Computed properties of Ti4SiCN (Cmc21)

This crystal was built from Ti4SiN2 (Cmcm) by replacing 50% of the N by C in an ordered pattern.

Method
The geometry is from r2SCAN (our DFT code, 500 eV cutoff) under symmetry constraints. Values from the hybrid HSE06 (our DFT code) and PBEsol (VASP) follow a separate relaxation.

Computing times, on virtual CPUs of a shared AMD EPYC server
Method | k-points | One run
r2SCAN (our DFT code) | 11×11×3 | 2 min on 1 CPU
r2SCAN (VASP) | 11×11×3 | not given
PBEsol (VASP) | 11×11×3 | not given
r2SCAN (our DFT code, second run) | 11×11×3 | 91 s on 1 CPU
HSE06 (our DFT code) | 10×10×3 | 82 s on 8 CPUs
HSEsol (our DFT code) | 10×10×3 | 74 s on 8 CPUs
PBEsol+DMFT (w2dynamics) | 12×12×4 | not given
One run is the wall time to compute the 14-atom cell from scratch, at fixed geometry with those k-points, plus any analysis of its bands, orbitals and charges, which differs between methods. DMFT's k-points and times are for primitive cells, which can have fewer atoms, and one run covers its bands and all the iterations of its loop.

The formation energy's elemental references include diamond-cubic C. HSE06 tends to make a metal's bands too wide and its moments too large, so a GGA is often nearer to measurement. The density of states is a broadened average over interpolated bands, and can be 20% or more from the value at the Fermi level itself.

Structure
The crystal is orthorhombic (Cmc21). Its primitive cell in POSCAR format:
Ti4SiCN
1.0
1.5658 -5.1318 0
1.5658 5.1318 0
0 0 10.7752
C N Si Ti
2 2 2 8
Direct
0.6341 0.3659 0.061
0.3659 0.6341 0.561
0.3634 0.6366 0.9386
0.6366 0.3634 0.4386
0.8913 0.1087 0.2501
0.1087 0.8913 0.7501
0.9997 0.0003 0.9995
0.0003 0.9997 0.4995
0.5818 0.4182 0.2515
0.4182 0.5818 0.7515
0.7366 0.2634 0.6055
0.263 0.737 0.3938
0.2634 0.7366 0.1055
0.737 0.263 0.8938

Properties
Property | r2SCAN | HSE06 | PBEsol
Formation energy (eV/atom) | −1.196 | −1.182 | −1.181
Volume per atom (Å³) | 12.37 | 12.19 | 12.12
Density of states within 0.4 eV of E_F (states/eV per atom) | 0.44 | 0.32 | 0.46

It has no band gap in r2SCAN, and the states at the Fermi level are mainly Ti d. It has none in HSE06 or HSEsol either. Dynamical mean-field theory (PBEsol+DMFT in w2dynamics; U = 4.6 eV and J = 0.57 eV on Ti d; a static U of 6 eV on N p) describes the paramagnet at 600 K. Such results depend on U and J, and some true Mott insulators stay metals. The paramagnet is a Fermi liquid. It has a mass enhancement of 1.2 and no large unscreened d moment.

Stability
At 0 K, the machine-learned potential PET-OMAD-S finds no imaginary vibration in a supercell of 56 atoms. Its r2SCAN energy of mixing from Ti4SiN2 and Ti4SiC2 in the Cmcm structure is −15 meV/atom.